Relaxed structures: WMo7

One point defect at a time was put into WMo7: Mo vacancy (site 1 of 4); W vacancy; Mo-on-W antisite. The perfect cell has 32 atoms. Its lattice was held, and the atoms relaxed.

WMo7 (P4/mmm), relaxed in r2SCAN:
{"group": "P4/mmm", "cell": {"a": 4.461, "c": 6.3}, "sites": [["Mo", "1a", 0, 0, 0], ["Mo", "1b", 0, 0, 0.5], ["Mo", "1d", 0.5, 0.5, 0.5], ["Mo", "4i", 0, 0.5, 0.2503], ["W", "1c", 0.5, 0.5, 0]]}

WMo7 (P4/mmm), relaxed in PBEsol:
{"group": "P4/mmm", "cell": {"a": 4.434, "c": 6.256}, "sites": [["Mo", "1a", 0, 0, 0], ["Mo", "1b", 0, 0, 0.5], ["Mo", "1d", 0.5, 0.5, 0.5], ["Mo", "4i", 0, 0.5, 0.2504], ["W", "1c", 0.5, 0.5, 0]]}

WMo7 (P4/mmm), relaxed in r2SCAN+SOC:
{"group": "P4/mmm", "cell": {"a": 4.462, "c": 6.3}, "sites": [["Mo", "1a", 0, 0, 0], ["Mo", "1b", 0, 0, 0.5], ["Mo", "1d", 0.5, 0.5, 0.5], ["Mo", "4i", 0, 0.5, 0.2503], ["W", "1c", 0.5, 0.5, 0]]}

A neutral Mo vacancy (site 1 of 4) in WMo7 (P4/mmm), 32-atom cell, relaxed in r2SCAN:
{"group": "I4/mmm", "cell": {"a": 8.923, "c": 12.599}, "sites": [["Mo", "2b", 0, 0, 0.5], ["Mo", "4c", 0, 0.5, 0], ["Mo", "4d", 0, 0.5, 0.25], ["Mo", "4e", 0, 0, 0.2474], ["Mo", "8f", 0.25, 0.25, 0.25], ["Mo", "16n", 0, 0.249, 0.1246], ["Mo", "16n", 0, 0.2493, 0.3751], ["W", "8h", 0.2478, 0.2478, 0]]}

A neutral Mo vacancy (site 1 of 4) in WMo7 (P4/mmm), 32-atom cell, relaxed in PBEsol:
{"group": "I4/mmm", "cell": {"a": 8.868, "c": 12.511}, "sites": [["Mo", "2b", 0, 0, 0.5], ["Mo", "4c", 0, 0.5, 0], ["Mo", "4d", 0, 0.5, 0.25], ["Mo", "4e", 0, 0, 0.2474], ["Mo", "8f", 0.25, 0.25, 0.25], ["Mo", "16n", 0, 0.2488, 0.1246], ["Mo", "16n", 0, 0.2492, 0.3751], ["W", "8h", 0.2478, 0.2478, 0]]}

A neutral Mo vacancy (site 1 of 4) in WMo7 (P4/mmm), 32-atom cell, relaxed in r2SCAN+SOC:
{"group": "I4/mmm", "cell": {"a": 8.924, "c": 12.601}, "sites": [["Mo", "2b", 0, 0, 0.5], ["Mo", "4c", 0, 0.5, 0], ["Mo", "4d", 0, 0.5, 0.25], ["Mo", "4e", 0, 0, 0.2474], ["Mo", "8f", 0.25, 0.25, 0.25], ["Mo", "16n", 0, 0.249, 0.1246], ["Mo", "16n", 0, 0.2493, 0.3752], ["W", "8h", 0.2478, 0.2478, 0]]}

A neutral W vacancy in WMo7 (P4/mmm), 32-atom cell, relaxed in r2SCAN:
{"group": "I4/mmm", "cell": {"a": 8.923, "c": 12.599}, "sites": [["Mo", "4d", 0, 0.5, 0.25], ["Mo", "4e", 0, 0, 0.2523], ["Mo", "8f", 0.25, 0.25, 0.25], ["Mo", "8h", 0.2477, 0.2477, 0.5], ["Mo", "16n", 0, 0.2488, 0.3755], ["Mo", "16n", 0, 0.2495, 0.1249], ["W", "2a", 0, 0, 0], ["W", "4c", 0, 0.5, 0]]}

A neutral W vacancy in WMo7 (P4/mmm), 32-atom cell, relaxed in PBEsol:
{"group": "I4/mmm", "cell": {"a": 8.868, "c": 12.511}, "sites": [["Mo", "4d", 0, 0.5, 0.25], ["Mo", "4e", 0, 0, 0.2524], ["Mo", "8f", 0.25, 0.25, 0.25], ["Mo", "8h", 0.2477, 0.2477, 0.5], ["Mo", "16n", 0, 0.2485, 0.3756], ["Mo", "16n", 0, 0.2494, 0.1249], ["W", "2a", 0, 0, 0], ["W", "4c", 0, 0.5, 0]]}

A neutral W vacancy in WMo7 (P4/mmm), 32-atom cell, relaxed in r2SCAN+SOC:
{"group": "I4/mmm", "cell": {"a": 8.924, "c": 12.601}, "sites": [["Mo", "4d", 0, 0.5, 0.25], ["Mo", "4e", 0, 0, 0.2522], ["Mo", "8f", 0.25, 0.25, 0.25], ["Mo", "8h", 0.2478, 0.2478, 0.5], ["Mo", "16n", 0, 0.2488, 0.3755], ["Mo", "16n", 0, 0.2495, 0.1249], ["W", "2a", 0, 0, 0], ["W", "4c", 0, 0.5, 0]]}

A neutral Mo-on-W antisite in WMo7 (P4/mmm), 32-atom cell, relaxed in r2SCAN:
{"group": "I4/mmm", "cell": {"a": 8.923, "c": 12.599}, "sites": [["Mo", "2b", 0, 0, 0.5], ["Mo", "4d", 0, 0.5, 0.25], ["Mo", "4e", 0, 0, 0.2499], ["Mo", "8f", 0.25, 0.25, 0.25], ["Mo", "8h", 0.2499, 0.2499, 0], ["Mo", "16n", 0, 0.2498, 0.3749], ["Mo", "16n", 0, 0.25, 0.1252], ["W", "2a", 0, 0, 0], ["W", "4c", 0, 0.5, 0]]}

A neutral Mo-on-W antisite in WMo7 (P4/mmm), 32-atom cell, relaxed in PBEsol:
{"group": "I4/mmm", "cell": {"a": 8.868, "c": 12.511}, "sites": [["Mo", "2b", 0, 0, 0.5], ["Mo", "4d", 0, 0.5, 0.25], ["Mo", "4e", 0, 0, 0.25], ["Mo", "8f", 0.25, 0.25, 0.25], ["Mo", "8h", 0.25, 0.25, 0], ["Mo", "16n", 0, 0.2498, 0.3749], ["Mo", "16n", 0, 0.25, 0.1252], ["W", "2a", 0, 0, 0], ["W", "4c", 0, 0.5, 0]]}

A neutral Mo-on-W antisite in WMo7 (P4/mmm), 32-atom cell, relaxed in r2SCAN+SOC:
{"group": "I4/mmm", "cell": {"a": 8.924, "c": 12.601}, "sites": [["Mo", "2b", 0, 0, 0.5], ["Mo", "4d", 0, 0.5, 0.25], ["Mo", "4e", 0, 0, 0.2499], ["Mo", "8f", 0.25, 0.25, 0.25], ["Mo", "8h", 0.2499, 0.2499, 0], ["Mo", "16n", 0, 0.2498, 0.3749], ["Mo", "16n", 0, 0.25, 0.1252], ["W", "2a", 0, 0, 0], ["W", "4c", 0, 0.5, 0]]}
